Relaxed structures: V3Sn

In V3Sn, one V atom in 24 was replaced by Ag or In. All runs used one cell of 32 atoms, in which the atoms and the lattice relaxed.

Ag substituting for V in V3Sn (Pm-3n), 1 in 24, relaxed in r2SCAN:
{"group": "I-4m2", "cell": {"a": 9.903, "c": 9.878}, "sites": [["Ag", "2d", 0, 0.5, 0.75], ["Sn", "8i", 0, 0.2478, 0.3722], ["Sn", "8i", 0, 0.2486, 0.8755], ["V", "2a", 0, 0, 0], ["V", "2b", 0, 0, 0.5], ["V", "2c", 0, 0.5, 0.25], ["V", "4e", 0, 0, 0.2483], ["V", "4f", 0, 0.5, 0.0193], ["V", "16j", 0.1267, 0.2465, 0.6202], ["V", "16j", 0.127, 0.2501, 0.1225]]}

Ag substituting for V in V3Sn (Pm-3n), 1 in 24, relaxed in PBEsol:
{"group": "I-4m2", "cell": {"a": 9.842, "c": 9.795}, "sites": [["Ag", "2d", 0, 0.5, 0.75], ["Sn", "8i", 0, 0.2471, 0.3723], ["Sn", "8i", 0, 0.2492, 0.8765], ["V", "2a", 0, 0, 0], ["V", "2b", 0, 0, 0.5], ["V", "2c", 0, 0.5, 0.25], ["V", "4e", 0, 0, 0.2465], ["V", "4f", 0, 0.5, 0.0211], ["V", "16j", 0.1266, 0.2469, 0.6208], ["V", "16j", 0.1284, 0.2498, 0.1231]]}

Ag substituting for V in V3Sn (Pm-3n), 1 in 24, relaxed in r2SCAN+SOC:
{"group": "I-4m2", "cell": {"a": 9.908, "c": 9.867}, "sites": [["Ag", "2d", 0, 0.5, 0.75], ["Sn", "8i", 0, 0.2477, 0.3723], ["Sn", "8i", 0, 0.2486, 0.8755], ["V", "2a", 0, 0, 0], ["V", "2b", 0, 0, 0.5], ["V", "2c", 0, 0.5, 0.25], ["V", "4e", 0, 0, 0.2484], ["V", "4f", 0, 0.5, 0.0195], ["V", "16j", 0.1271, 0.2466, 0.6203], ["V", "16j", 0.1273, 0.2501, 0.1226]]}

Ag substituting for V in V3Sn (Pm-3n), 1 in 24, relaxed in HSE06:
{"group": "I-4m2", "cell": {"a": 9.867, "c": 9.816}, "sites": [["Ag", "2d", 0, 0.5, 0.75], ["Sn", "8i", 0, 0.2479, 0.3716], ["Sn", "8i", 0, 0.2481, 0.8741], ["V", "2a", 0, 0, 0], ["V", "2b", 0, 0, 0.5], ["V", "2c", 0, 0.5, 0.25], ["V", "4e", 0, 0, 0.2498], ["V", "4f", 0, 0.5, 0.0202], ["V", "16j", 0.1267, 0.2509, 0.1213], ["V", "16j", 0.1282, 0.2459, 0.6188]]}

Ag substituting for V in V3Sn (Pm-3n), 1 in 24, relaxed in HSE12s:
{"group": "I-4m2", "cell": {"a": 9.839, "c": 9.816}, "sites": [["Ag", "2d", 0, 0.5, 0.75], ["Sn", "8i", 0, 0.248, 0.8734], ["Sn", "8i", 0, 0.2486, 0.3713], ["V", "2a", 0, 0, 0], ["V", "2b", 0, 0, 0.5], ["V", "2c", 0, 0.5, 0.25], ["V", "4e", 0, 0, 0.2506], ["V", "4f", 0, 0.5, 0.0191], ["V", "16j", 0.1257, 0.2511, 0.1208], ["V", "16j", 0.1279, 0.2455, 0.6185]]}

In substituting for V in V3Sn (Pm-3n), 1 in 24, relaxed in r2SCAN:
{"group": "I-4m2", "cell": {"a": 9.948, "c": 9.883}, "sites": [["In", "2d", 0, 0.5, 0.75], ["Sn", "8i", 0, 0.2426, 0.8783], ["Sn", "8i", 0, 0.2473, 0.3726], ["V", "2a", 0, 0, 0], ["V", "2b", 0, 0, 0.5], ["V", "2c", 0, 0.5, 0.25], ["V", "4e", 0, 0, 0.2504], ["V", "4f", 0, 0.5, 0.021], ["V", "16j", 0.1266, 0.2465, 0.6206], ["V", "16j", 0.1271, 0.251, 0.1238]]}

In substituting for V in V3Sn (Pm-3n), 1 in 24, relaxed in PBEsol:
{"group": "I-4m2", "cell": {"a": 9.881, "c": 9.808}, "sites": [["In", "2d", 0, 0.5, 0.75], ["Sn", "8i", 0, 0.2429, 0.8789], ["Sn", "8i", 0, 0.2469, 0.3726], ["V", "2a", 0, 0, 0], ["V", "2b", 0, 0, 0.5], ["V", "2c", 0, 0.5, 0.25], ["V", "4e", 0, 0, 0.2496], ["V", "4f", 0, 0.5, 0.0222], ["V", "16j", 0.1265, 0.2469, 0.6209], ["V", "16j", 0.128, 0.2508, 0.124]]}

In substituting for V in V3Sn (Pm-3n), 1 in 24, relaxed in r2SCAN+SOC:
{"group": "I-4m2", "cell": {"a": 9.949, "c": 9.88}, "sites": [["In", "2d", 0, 0.5, 0.75], ["Sn", "8i", 0, 0.2426, 0.8782], ["Sn", "8i", 0, 0.2472, 0.3725], ["V", "2a", 0, 0, 0], ["V", "2b", 0, 0, 0.5], ["V", "2c", 0, 0.5, 0.25], ["V", "4e", 0, 0, 0.2504], ["V", "4f", 0, 0.5, 0.0212], ["V", "16j", 0.1267, 0.2464, 0.6206], ["V", "16j", 0.1272, 0.251, 0.1237]]}

In substituting for V in V3Sn (Pm-3n), 1 in 24, relaxed in HSE12s:
{"group": "I-4m2", "cell": {"a": 9.882, "c": 9.82}, "sites": [["In", "2d", 0, 0.5, 0.75], ["Sn", "8i", 0, 0.242, 0.8764], ["Sn", "8i", 0, 0.2478, 0.3714], ["V", "2a", 0, 0, 0], ["V", "2b", 0, 0, 0.5], ["V", "2c", 0, 0.5, 0.25], ["V", "4e", 0, 0, 0.2515], ["V", "4f", 0, 0.5, 0.0207], ["V", "16j", 0.126, 0.252, 0.1223], ["V", "16j", 0.1274, 0.2453, 0.6188]]}
